Relaxed structures: HfZr4Ag

Films of HfZr4Ag with (110) faces were cut to different thicknesses. Each has the bulk's composition, and bare surfaces. The in-plane lattice was held at the bulk's, and all atoms relaxed.

HfZr4Ag (P4/mmm), relaxed in r2SCAN+rVV10:
{"group": "P4/mmm", "cell": {"a": 3.178, "c": 12.954}, "sites": [["Ag", "1d", 0.5, 0.5, 0.5], ["Hf", "1a", 0, 0, 0], ["Zr", "2g", 0, 0, 0.3448], ["Zr", "2h", 0.5, 0.5, 0.1726]]}

The (110) surface of HfZr4Ag (P4/mmm), 4.4 Å film, relaxed in r2SCAN:
12
Lattice="12.9875 0 0 0 4.515 0 0 0 15.212" pbc="T T F"
Zr 2.208 0 6.618
Zr 10.78 0 6.618
Hf 0 2.258 6.638
Zr 4.399 2.258 6.55
Zr 8.589 2.258 6.55
Ag 6.494 0 6.731
Ag 6.494 2.258 8.481
Hf 0 0 8.574
Zr 2.208 2.258 8.594
Zr 10.78 2.258 8.594
Zr 4.399 0 8.662
Zr 8.589 0 8.662

The (110) surface of HfZr4Ag (P4/mmm), 4.4 Å film, relaxed in PBEsol:
12
Lattice="12.9557 0 0 0 4.4242 0 0 0 15.212" pbc="T T F"
Zr 2.203 0 6.624
Zr 10.753 0 6.624
Hf 0 2.212 6.632
Zr 4.375 2.212 6.555
Zr 8.581 2.212 6.555
Ag 6.478 0 6.738
Ag 6.478 2.212 8.474
Hf 0 0 8.58
Zr 2.203 2.212 8.588
Zr 10.753 2.212 8.588
Zr 4.375 0 8.657
Zr 8.581 0 8.657

The (110) surface of HfZr4Ag (P4/mmm), 4.4 Å film, relaxed in r2SCAN+rVV10:
12
Lattice="12.953 0 0 0 4.4941 0 0 0 15.212" pbc="T T F"
Zr 4.392 2.247 6.545
Zr 8.561 2.247 6.545
Zr 2.204 0 6.617
Zr 10.749 0 6.617
Hf 0 2.247 6.637
Ag 6.476 0 6.732
Ag 6.476 2.247 8.48
Hf 0 0 8.575
Zr 2.204 2.247 8.595
Zr 10.749 2.247 8.595
Zr 4.392 0 8.667
Zr 8.561 0 8.667

The (110) surface of HfZr4Ag (P4/mmm), 6.6 Å film, relaxed in r2SCAN:
18
Lattice="12.9875 0 0 0 4.515 0 0 0 17.424" pbc="T T F"
Zr 4.513 2.258 6.491
Zr 8.475 2.258 6.491
Zr 2.253 0 6.64
Ag 6.494 0 6.563
Zr 10.734 0 6.64
Hf 0 2.258 6.677
Hf 0 0 8.712
Zr 4.49 0 8.712
Zr 8.498 0 8.712
Zr 2.249 2.258 8.712
Ag 6.494 2.258 8.712
Zr 10.738 2.258 8.712
Hf 0 2.258 10.747
Zr 2.253 0 10.784
Zr 10.734 0 10.784
Ag 6.494 0 10.861
Zr 4.513 2.258 10.933
Zr 8.475 2.258 10.933

The (110) surface of HfZr4Ag (P4/mmm), 6.6 Å film, relaxed in PBEsol:
18
Lattice="12.9557 0 0 0 4.4242 0 0 0 17.424" pbc="T T F"
Zr 4.47 2.212 6.525
Zr 8.486 2.212 6.525
Zr 2.238 0 6.649
Ag 6.478 0 6.629
Zr 10.718 0 6.649
Hf 0 2.212 6.666
Hf 0 0 8.712
Zr 4.454 0 8.712
Zr 8.502 0 8.712
Zr 2.226 2.212 8.712
Ag 6.478 2.212 8.712
Zr 10.73 2.212 8.712
Zr 2.238 0 10.775
Ag 6.478 0 10.795
Zr 10.718 0 10.775
Hf 0 2.212 10.758
Zr 4.47 2.212 10.899
Zr 8.486 2.212 10.899

The (110) surface of HfZr4Ag (P4/mmm), 6.6 Å film, relaxed in r2SCAN+rVV10:
18
Lattice="12.953 0 0 0 4.4941 0 0 0 17.424" pbc="T T F"
Zr 4.506 2.247 6.483
Zr 8.447 2.247 6.483
Zr 2.247 0 6.635
Ag 6.476 0 6.576
Zr 10.706 0 6.635
Hf 0 2.247 6.675
Hf 0 0 8.712
Zr 4.48 0 8.712
Zr 8.473 0 8.712
Zr 2.246 2.247 8.712
Ag 6.476 2.247 8.712
Zr 10.707 2.247 8.712
Hf 0 2.247 10.749
Zr 2.247 0 10.789
Ag 6.476 0 10.848
Zr 10.706 0 10.789
Zr 4.506 2.247 10.941
Zr 8.447 2.247 10.941

The (110) surface of HfZr4Ag (P4/mmm), 8.8 Å film, relaxed in r2SCAN:
24
Lattice="12.9875 0 0 0 4.515 0 0 0 19.636" pbc="T T F"
Zr 2.266 0 6.549
Zr 10.722 0 6.549
Hf 0 2.258 6.55
Zr 4.53 2.258 6.514
Zr 8.457 2.258 6.514
Ag 6.494 0 6.62
Hf 0 0 8.591
Zr 4.401 0 8.681
Zr 8.587 0 8.681
Zr 2.147 2.258 8.661
Ag 6.494 2.258 8.715
Zr 10.84 2.258 8.661
Ag 6.494 0 10.921
Zr 2.147 0 10.975
Zr 10.84 0 10.975
Hf 0 2.258 11.045
Zr 4.401 2.258 10.955
Zr 8.587 2.258 10.955
Ag 6.494 2.258 13.016
Hf 0 0 13.086
Zr 4.53 0 13.122
Zr 8.457 0 13.122
Zr 2.266 2.258 13.087
Zr 10.722 2.258 13.087

The (110) surface of HfZr4Ag (P4/mmm), 8.8 Å film, relaxed in PBEsol:
24
Lattice="12.9557 0 0 0 4.4242 0 0 0 19.636" pbc="T T F"
Zr 2.266 0 6.595
Zr 10.689 0 6.595
Hf 0 2.212 6.58
Zr 4.511 2.212 6.555
Zr 8.444 2.212 6.555
Ag 6.478 0 6.688
Hf 0 0 8.626
Zr 4.379 0 8.696
Zr 8.577 0 8.696
Zr 2.125 2.212 8.673
Ag 6.478 2.212 8.748
Zr 10.831 2.212 8.673
Ag 6.478 0 10.889
Zr 4.379 2.212 10.94
Zr 8.577 2.212 10.94
Zr 2.125 0 10.963
Zr 10.831 0 10.963
Hf 0 2.212 11.01
Ag 6.478 2.212 12.948
Zr 2.266 2.212 13.041
Zr 10.689 2.212 13.041
Hf 0 0 13.056
Zr 4.511 0 13.081
Zr 8.444 0 13.081

The (110) surface of HfZr4Ag (P4/mmm), 8.8 Å film, relaxed in r2SCAN+rVV10:
24
Lattice="12.953 0 0 0 4.4941 0 0 0 19.636" pbc="T T F"
Zr 4.526 2.247 6.514
Zr 8.427 2.247 6.514
Zr 2.261 0 6.555
Ag 6.476 0 6.633
Zr 10.692 0 6.555
Hf 0 2.247 6.559
Hf 0 0 8.606
Zr 4.393 0 8.685
Zr 8.56 0 8.685
Zr 2.142 2.247 8.666
Ag 6.476 2.247 8.722
Zr 10.811 2.247 8.666
Ag 6.476 0 10.914
Zr 2.142 0 10.97
Zr 10.811 0 10.97
Hf 0 2.247 11.031
Zr 4.393 2.247 10.951
Zr 8.56 2.247 10.951
Ag 6.476 2.247 13.003
Hf 0 0 13.077
Zr 4.526 0 13.122
Zr 8.427 0 13.122
Zr 2.261 2.247 13.081
Zr 10.692 2.247 13.081
